WMo4As3P2 (Cm)

WMo4As3P2 was derived from WMo4P5 (Cm; itself made from MoP by substitution) by replacing 60% of the P by As in an ordered pattern.

GPAW relaxed the cell in PBE, with GPAW's PBE PAW data sets, plane waves to 500 eV, Gaussian smearing of 0.1 eV. That geometry also served for r2SCAN (VASP). A copy was also relaxed with the machine-learned potential SevenNet-0.

Computing times, on virtual CPUs of a shared server
Method | k-points | One run
PBE (GPAW) | 9×5×9 | 3.2 min on 8 CPUs
r2SCAN (VASP) | 9×5×9 | not given
SevenNet-0 | n/a | under 1 s on 1 CPU
One run is the wall time to compute the 10-atom cell from scratch, at fixed geometry with those k-points, plus any analysis of its bands, orbitals and charges, which differs between methods.

The density of states is a broadened average over interpolated bands, and can be 20% or more from the value at the Fermi level itself. The formation energy's elemental references include orthorhombic P.

The crystal is monoclinic (Cm). Its primitive cell in POSCAR format:
WMo4As3P2
1.0
0 0 3.3054
-6.6286 0.0048 0
0.7572 -7.1476 -1.6527
P As Mo W
2 3 4 1
Direct
0.168 0.1697 0.3359
0.9642 0.3642 0.9284
0.7634 0.5675 0.5267
0.3702 0.966 0.7404
0.567 0.7646 0.134
0.0044 0.013 0.0087
0.5964 0.3864 0.1929
0.2005 0.8128 0.401
0.7986 0.2011 0.5971
0.4007 0.588 0.8014

At 0 K, SevenNet-0 finds no imaginary vibration in a supercell of 80 atoms. Its PBE energy of mixing from WMo4P5 and WMo4As5 in the Cm structure is +12 meV/atom.

Property | PBE | SevenNet-0 | r2SCAN
Formation energy (eV/atom) | −0.338 | −0.357 | n/a
Volume per atom (Å³) | 15.66 | 15.98 | n/a
Bulk modulus (GPa) | n/a | 159 | n/a
Density of states within 0.4 eV of E_F (states/eV per atom) | 0.47 | n/a | 0.42

It has no band gap in PBE, and the states at the Fermi level are mainly Mo d.